Crystal record: BeZnTe2 (I-42d)

The starting structure is a calculated one from the Alexandria database (agm002803519).

The geometry is from HSE06 (our DFT code, 420 eV cutoff) under symmetry constraints. Values from r2SCAN (our DFT code) and r2SCAN+SOC (our DFT code) follow a separate relaxation.

Computing times, on virtual CPUs of a shared AMD EPYC server
Method | k-points | One run
HSE06 (our DFT code) | 6×6×6 | 2.6 min on 6 CPUs
HSE06 (VASP) | 3×3×3 | not given
r2SCAN (our DFT code) | 6×6×6 | 51 s on 1 CPU
TM (VASP) | 6×6×6 | not given
r2SCAN+SOC (our DFT code) | 6×6×6 | 60 s on 2 CPUs
One run is the wall time to compute the 8-atom cell from scratch, at fixed geometry with those k-points, plus any analysis of its bands, orbitals and charges, which differs between methods. Semilocal runs correct the energies, forces and stresses of HSE06 (VASP) for a coarse k-mesh, and a single run's time leaves them out.

The crystal is tetragonal (I-42d). Its primitive cell in JSON:
{"lattice_angstrom": [[-2.9524, -2.9524, 5.8346], [2.9524, 2.9524, 5.8346], [-2.9524, 2.9524, -5.8346]], "species": ["Be", "Be", "Zn", "Zn", "Te", "Te", "Te", "Te"], "fractional": [[0.75, 0.25, 0.5], [0.5, 0.5, 0.0], [0.25, 0.75, 0.5], [0.0, 0.0, 0.0], [0.125, 0.596, 0.971], [0.404, 0.375, 0.529], [0.625, 0.154, 0.029], [0.846, 0.875, 0.471]]}

Band gap (eV): HSE06 gives 2.77, r2SCAN gives 2.38, r2SCAN+SOC gives 2.10
Formation energy (eV/atom): HSE06 gives −0.549, r2SCAN gives −0.509, r2SCAN+SOC gives −0.498
Volume per atom (Å³): HSE06 gives 25.43, r2SCAN gives 25.42, r2SCAN+SOC gives 25.43
Harmonic-mean electron mass (m_e): r2SCAN gives 0.346, r2SCAN+SOC gives 0.349

In HSE06 the gap is indirect; the valence edge is mainly Te p. The machine-learned potential PET-OMAD-S+D3(BJ) disagrees on the formation energy, giving −0.303 eV/atom.

At 0 K, PBEsol in our DFT code finds no imaginary vibration at the zone centre.